Relaxed structures: GeO2

Films of GeO2 with (101) faces were cut to different thicknesses. Each has the bulk's composition, and bare surfaces. The in-plane lattice was held at the bulk's, and all atoms relaxed.

The (101) surface of GeO2 (P42/mnm), 7.3 Å film, relaxed in r2SCAN (VASP):
18
Lattice="4.414 0 0 0 5.2694 0 0 0 19.3168" pbc="T T F"
O 1.467 2.177 6.328
O 0.74 4.811 6.328
Ge 1.79 0.709 7.216
Ge 0.417 3.344 7.216
O 3.624 2.246 7.935
O 2.997 4.88 7.935
O 1.154 0.854 8.927
O 1.053 3.489 8.927
Ge 0 2.124 9.658
Ge 2.207 4.759 9.658
O 3.361 0.759 10.39
O 3.26 3.394 10.39
O 0.79 2.002 11.381
O 1.417 4.637 11.381
Ge 3.997 0.904 12.1
Ge 2.624 3.538 12.1
O 2.947 2.071 12.989
O 3.674 4.706 12.989
